Relaxed structures: Ni4B3

Biaxial strain was applied to Ni4B3 in the (001) plane. Positive strain is tensile. The atoms and the rest of the lattice relaxed, so that the only stress is the imposed one.

Ni4B3 (Pnma), relaxed in r2SCAN (VASP):
{"group": "Pnma", "cell": {"a": 11.844, "b": 2.979, "c": 6.516}, "sites": [["B", "4c", 0.0255, 0.75, 0.9369], ["B", "4c", 0.0396, 0.25, 0.478], ["B", "4c", 0.2427, 0.75, 0.1845], ["Ni", "4c", 0.0503, 0.75, 0.2509], ["Ni", "4c", 0.1233, 0.75, 0.6689], ["Ni", "4c", 0.1485, 0.25, 0.9923], ["Ni", "4c", 0.2006, 0.25, 0.3811]]}

Ni4B3 (Pnma), -1% biaxial strain in the (001) plane, relaxed in r2SCAN (VASP):
{"group": "Pnma", "cell": {"a": 11.725, "b": 2.95, "c": 6.579}, "sites": [["B", "4c", 0.026, 0.75, 0.937], ["B", "4c", 0.0395, 0.25, 0.4783], ["B", "4c", 0.2419, 0.75, 0.1841], ["Ni", "4c", 0.0495, 0.75, 0.2503], ["Ni", "4c", 0.1242, 0.75, 0.6695], ["Ni", "4c", 0.1488, 0.25, 0.9942], ["Ni", "4c", 0.2004, 0.25, 0.3816]]}

Ni4B3 (Pnma), -1% biaxial strain in the (001) plane, relaxed in PBEsol (VASP):
{"group": "Pnma", "cell": {"a": 11.693, "b": 2.95, "c": 6.556}, "sites": [["B", "4c", 0.026, 0.75, 0.9363], ["B", "4c", 0.0397, 0.25, 0.4781], ["B", "4c", 0.2419, 0.75, 0.1825], ["Ni", "4c", 0.0499, 0.75, 0.2499], ["Ni", "4c", 0.1241, 0.75, 0.6683], ["Ni", "4c", 0.1488, 0.25, 0.993], ["Ni", "4c", 0.2007, 0.25, 0.3806]]}

Ni4B3 (Pnma), -2% biaxial strain in the (001) plane, relaxed in r2SCAN (VASP):
{"group": "Pnma", "cell": {"a": 11.607, "b": 2.92, "c": 6.648}, "sites": [["B", "4c", 0.0264, 0.75, 0.937], ["B", "4c", 0.0395, 0.25, 0.4785], ["B", "4c", 0.241, 0.75, 0.1837], ["Ni", "4c", 0.0488, 0.75, 0.2496], ["Ni", "4c", 0.125, 0.75, 0.6698], ["Ni", "4c", 0.1492, 0.25, 0.9959], ["Ni", "4c", 0.2003, 0.25, 0.3821]]}

Ni4B3 (Pnma), -2% biaxial strain in the (001) plane, relaxed in PBEsol (VASP):
{"group": "Pnma", "cell": {"a": 11.574, "b": 2.92, "c": 6.625}, "sites": [["B", "4c", 0.0265, 0.75, 0.9363], ["B", "4c", 0.0397, 0.25, 0.4784], ["B", "4c", 0.241, 0.75, 0.1822], ["Ni", "4c", 0.0491, 0.75, 0.2493], ["Ni", "4c", 0.1248, 0.75, 0.6687], ["Ni", "4c", 0.1491, 0.25, 0.9948], ["Ni", "4c", 0.2006, 0.25, 0.3812]]}

Ni4B3 (Pnma), -3% biaxial strain in the (001) plane, relaxed in r2SCAN (VASP):
{"group": "Pnma", "cell": {"a": 11.488, "b": 2.89, "c": 6.722}, "sites": [["B", "4c", 0.0268, 0.75, 0.9369], ["B", "4c", 0.0395, 0.25, 0.4788], ["B", "4c", 0.24, 0.75, 0.1838], ["Ni", "4c", 0.048, 0.75, 0.249], ["Ni", "4c", 0.1259, 0.75, 0.6698], ["Ni", "4c", 0.1494, 0.25, 0.9977], ["Ni", "4c", 0.2003, 0.25, 0.3828]]}

Ni4B3 (Pnma), -3% biaxial strain in the (001) plane, relaxed in PBEsol (VASP):
{"group": "Pnma", "cell": {"a": 11.456, "b": 2.89, "c": 6.702}, "sites": [["B", "4c", 0.0269, 0.75, 0.9363], ["B", "4c", 0.0398, 0.25, 0.4787], ["B", "4c", 0.24, 0.75, 0.1823], ["Ni", "4c", 0.0485, 0.75, 0.2488], ["Ni", "4c", 0.1256, 0.75, 0.6689], ["Ni", "4c", 0.1493, 0.25, 0.9967], ["Ni", "4c", 0.2006, 0.25, 0.382]]}

Ni4B3 (Pnma), -3% biaxial strain in the (001) plane, other dimensions held, relaxed in r2SCAN (VASP):
{"group": "Pnma", "cell": {"a": 11.488, "b": 2.89, "c": 6.515}, "sites": [["B", "4c", 0.0266, 0.75, 0.9358], ["B", "4c", 0.0399, 0.25, 0.4784], ["B", "4c", 0.2413, 0.75, 0.1822], ["Ni", "4c", 0.0494, 0.75, 0.2494], ["Ni", "4c", 0.1247, 0.75, 0.6685], ["Ni", "4c", 0.1494, 0.25, 0.9936], ["Ni", "4c", 0.2004, 0.25, 0.381]]}

Ni4B3 (Pnma), -3% biaxial strain in the (001) plane, other dimensions held, relaxed in PBEsol (VASP):
{"group": "Pnma", "cell": {"a": 11.456, "b": 2.89, "c": 6.493}, "sites": [["B", "4c", 0.0266, 0.75, 0.9352], ["B", "4c", 0.0401, 0.25, 0.4783], ["B", "4c", 0.2413, 0.75, 0.181], ["Ni", "4c", 0.0498, 0.75, 0.2491], ["Ni", "4c", 0.1246, 0.75, 0.6677], ["Ni", "4c", 0.1493, 0.25, 0.9926], ["Ni", "4c", 0.2007, 0.25, 0.3802]]}
